Cubic TiRuRhSn from first principles

TiRuRhSn was modelled from TiRuRhIn (F-43m) by replacing In by Sn.

Structure relaxed by r2SCAN in our DFT code. Relaxed separately: PBEsol (our DFT code).

Computing times, on virtual CPUs of a shared Intel Xeon server
Method | k-points | One run
r2SCAN (our DFT code) | 10×10×10 | 58 s on 1 CPU
PBEsol (our DFT code) | 10×10×10 | 38 s on 1 CPU
r2SCAN-L (VASP) | 10×10×10 | not given
revTPSS (VASP) | 10×10×10 | not given
HSE06 (our DFT code) | 8×8×8 | 49 s on 4 CPUs
RPA@r2SCAN (VASP) | n/a | not given
One run is the wall time to compute the 4-atom cell from scratch, at fixed geometry with those k-points, plus any analysis of its bands, orbitals and charges, which differs between methods. The RPA's time for a cell covers about twenty starts of its program, on the primitive cell and several k-meshes, which count as one run.

A machine-learned potential finds that this structure, once disturbed, distorts and gains at least 39 meV per atom. The plasma energy is the unscreened one, from the bands' slopes on the Fermi surface, which was sampled on a fine grid of its own, and not on the k-mesh. It is not the plasmon's energy, which is shifted by transitions between bands. Among metals that have been measured, Drude fits to optical data mostly come within 10% of such values for simple and noble metals. They are up to about 40% lower for transition metals and their compounds, and lower still for strongly correlated ones. The product ρλ of resistivity and mean free path follows from the Fermi surface alone, which was sampled on a fine grid of its own, and not on the k-mesh. It assumes one mean free path λ for all electrons, and gives neither ρ nor λ by itself. The smaller it is, the less resistivity a thin film's or wire's surfaces add. As a guide to real films it is rough: among metals that have been measured, fits to resistivity against thickness match it for some, and are larger for most, at times tenfold.

The crystal is cubic (F-43m). Its primitive cell in POSCAR format:
TiRuRhSn
1.0
0 3.141 3.141
3.141 0 3.141
3.141 3.141 0
Ti Ru Rh Sn
1 1 1 1
Direct
0 0 0
0.75 0.75 0.75
0.25 0.25 0.25
0.5 0.5 0.5

At 0 K, PBEsol finds it unstable against strain, though LDA in the program VASP finds no imaginary vibration at the zone centre. The RPA's numerical error is about 5 meV per atom in a crystal with a clear gap and 15 in one without, or at times three times that, so it doesn't resolve smaller differences. In RPA@r2SCAN (VASP), at the r2SCAN geometry, this crystal's formation energy from the elements is −0.651 eV/atom.

Formation energy (eV/atom): r2SCAN gives −0.630, PBEsol gives −0.594
Volume per atom (Å³): r2SCAN gives 15.49, PBEsol gives 15.26
Drude plasma energy (mean over directions), in eV: r2SCAN gives 2.97, PBEsol gives 2.98
Resistivity times mean free path, ρλ (mean over directions), in 10⁻¹⁶ Ω m²: r2SCAN gives 11.7, PBEsol gives 11.4

It has no band gap in r2SCAN, and the states at the Fermi level are mainly Rh d, Ti d and Ru d. It has none in HSE06 either.